Tetragonal AuCuAl4 from first principles

The starting structure is that of Al2Cu (I4/mcm), with 1/2 of the Cu replaced by Au in one ordered arrangement.

Method
The geometry is from PBEsol (GPAW, 550 eV cutoff) under symmetry constraints. Values from the machine-learned potential PET-OMAD-S follow a separate relaxation.

Computing times, on virtual CPUs of a shared server
Method | k-points | One run
PBEsol (GPAW) | 10×10×10 | 2.2 min on 2 CPUs
PET-OMAD-S | n/a | under 1 s on 1 CPU
One run is the wall time to compute the 6-atom cell from scratch, at fixed geometry with those k-points, plus any analysis of its bands, orbitals and charges, which differs between methods.

The density of states is a broadened average over interpolated bands, and can be 20% or more from the value at the Fermi level itself.

Structure
The crystal is tetragonal (I422). Its primitive cell in POSCAR format:
AuCuAl4
1.0
-3.0764 3.0764 2.5334
3.0764 -3.0764 2.5334
3.0764 3.0764 -2.5334
Al Cu Au
4 1 1
Direct
0.597 0.403 0.5
0.403 0.903 0.806
0.097 0.597 0.194
0.903 0.097 0.5
0 0 0
0.5 0.5 0

Properties
Property | Method and value
Formation energy (eV/atom) | PBEsol gives −0.210, PET-OMAD-S gives −0.203
Volume per atom (Å³) | PBEsol gives 15.98, PET-OMAD-S gives 15.85
Bulk modulus (GPa) | PET-OMAD-S gives 107
Density of states at E_F (states/eV per atom) | PBEsol gives 0.34

It has no band gap in PBEsol. The force field EAM disagrees on the volume per atom, giving 17.26 Å³.

Stability
At 0 K, PET-OMAD-S finds no imaginary vibration in a supercell of 48 atoms.